Relaxed structures: Rb2TiCl6

In Rb2TiCl6, every Ti atom was replaced by Mo, Sn or Hf. Each began in the structure of Rb2TiCl6, and the atoms and the lattice relaxed within its symmetry.

Rb2MoCl6 (Fm-3m), spin-polarized, relaxed in PBEsol (GPAW):
{"group": "Fm-3m", "cell": {"a": 9.876}, "sites": [["Cl", "24e", 0, 0, 0.2399], ["Mo", "4a", 0, 0, 0], ["Rb", "8c", 0.25, 0.25, 0.25]]}

Rb2HfCl6 (Fm-3m), relaxed in PBEsol (GPAW):
{"group": "Fm-3m", "cell": {"a": 10.072}, "sites": [["Cl", "24e", 0, 0, 0.2425], ["Hf", "4a", 0, 0, 0], ["Rb", "8c", 0.25, 0.25, 0.25]]}

Rb2HfCl6 (Fm-3m), held on the lattice of Rb2TiCl6, relaxed in PBEsol (GPAW):
{"group": "Fm-3m", "cell": {"a": 9.869}, "sites": [["Cl", "24e", 0, 0, 0.2468], ["Hf", "4a", 0, 0, 0], ["Rb", "8c", 0.25, 0.25, 0.25]]}
